Relaxed structures: VB

Films of VB with (001) faces were cut to different thicknesses. Each has the bulk's composition, and bare surfaces. The in-plane lattice was held at the bulk's, and all atoms relaxed.

VB (Cmcm), relaxed in PBE (GPAW):
{"group": "Cmcm", "cell": {"a": 3.054, "b": 8.05, "c": 2.971}, "sites": [["B", "4c", 0, 0.4379, 0.75], ["V", "4c", 0, 0.1476, 0.75]]}

The (001) surface of VB (Cmcm), 4.5 Å film, relaxed in PBE (GPAW):
6
Lattice="3.0537 0 0 -1.5269 4.025 0 0 0 15.9683" pbc="T T F"
V 0 1.141 6.559
B 0 3.558 6.55
B 1.527 0.537 7.984
V 1.527 2.827 7.984
V 0 1.141 9.409
B 0 3.558 9.418

The (001) surface of VB (Cmcm), 5.9 Å film, relaxed in PBE (GPAW):
8
Lattice="3.0537 0 0 -1.5269 4.025 0 0 0 17.4525" pbc="T T F"
B 0 3.592 6.546
V 0 1.129 6.56
V 1.527 2.847 7.932
B 1.527 0.529 7.999
V 0 1.179 9.52
B 0 3.496 9.454
B 1.527 0.433 10.907
V 1.527 2.896 10.893

The (001) surface of VB (Cmcm), 7.4 Å film, relaxed in PBE (GPAW):
10
Lattice="3.0537 0 0 -1.5269 4.025 0 0 0 18.9366" pbc="T T F"
V 0 1.131 6.563
B 0 3.57 6.551
V 1.527 2.837 7.942
B 1.527 0.522 7.991
V 0 1.171 9.468
B 0 3.52 9.468
B 1.527 0.522 10.945
V 1.527 2.837 10.995
V 0 1.131 12.373
B 0 3.57 12.385

The (001) surface of VB (Cmcm), 8.9 Å film, relaxed in PBE (GPAW):
12
Lattice="3.0537 0 0 -1.5269 4.025 0 0 0 20.4208" pbc="T T F"
V 0 1.13 6.562
B 0 3.582 6.55
V 1.527 2.836 7.929
B 1.527 0.525 7.998
V 0 1.177 9.477
B 0 3.526 9.463
V 1.527 2.848 10.943
B 1.527 0.499 10.958
B 0 3.501 12.422
V 0 1.189 12.492
B 1.527 0.443 13.87
V 1.527 2.895 13.859
